Computed properties of Cs2POF5 (I4mm)

This crystal was built from Cs2SbOF5 (I4mm) by replacing Sb by P.

Method
We optimised the atoms and lattice with plane-wave r2SCAN in our DFT code, keeping the symmetry. We then ran G0W0@HSE06 (VASP) on the result. For comparison we relaxed it with PBEsol (our DFT code).

Computing times, on virtual CPUs of a shared Intel Xeon server
Method | k-points | One run
r2SCAN (our DFT code) | 6×6×6 | 1.8 min on 1 CPU
PBEsol (our DFT code) | 6×6×6 | 50 s on 1 CPU
r2SCAN (our DFT code, second run) | 6×6×6 | 56 s on 1 CPU
HSE06 (VASP) | 3×3×3 | not given
HSEsol (VASP) | 3×3×3 | not given
G0W0@HSE06 (VASP) | 3×3×3 | not given
evGW0@r2SCAN (VASP) | 3×3×3 | not given
One run is the wall time to compute the 9-atom cell from scratch, at fixed geometry with those k-points, plus any analysis of its bands, orbitals and charges, which differs between methods.

The G0W0@HSE06 gap is rough, as its basis and k-mesh aren't fully converged. The formation energy's elemental references include orthorhombic P.

Structure
The crystal is tetragonal (I4mm). Its primitive cell in extended XYZ format, in Å:
9
Lattice="-3.0629 3.0629 4.6967 3.0629 -3.0629 4.6967 3.0629 3.0629 -4.6967" pbc="T T T"
O 0 0 0.738
F 0 0 3.986
F 1.18 1.18 2.454
F -1.18 1.18 2.454
F 1.883 1.883 -2.243
F 1.18 -1.18 2.454
P 0 0 2.259
Cs 0 3.063 0.059
Cs 3.063 0 0.059

P has 5 F at 1.68 to 1.73 and 1 O at 1.52 Å.

Properties
Property | Method and value
Band gap (eV) | r2SCAN gives 5.32, G0W0@HSE06 gives 8.22, PBEsol gives 4.63
Formation energy (eV/atom) | r2SCAN gives −2.858, PBEsol gives −2.703
Volume per atom (Å³) | r2SCAN gives 19.58, PBEsol gives 19.32
Mean static permittivity | r2SCAN gives 5.1, PBEsol gives 5.8
Bulk modulus (GPa) | PBEsol gives 19
Harmonic-mean electron mass (m_e) | r2SCAN gives 0.544, PBEsol gives 0.544

In r2SCAN the gap is indirect; the valence edge is mainly O p. In GPAW, PBEsol gives a volume per atom of 18.57 Å³ (while in our DFT code it gives 19.32 Å³). The self-consistent evGW0@r2SCAN in the program VASP gives a band gap of 8.28 eV.

Stability
At 0 K, r2SCAN finds no imaginary vibration at the zone centre.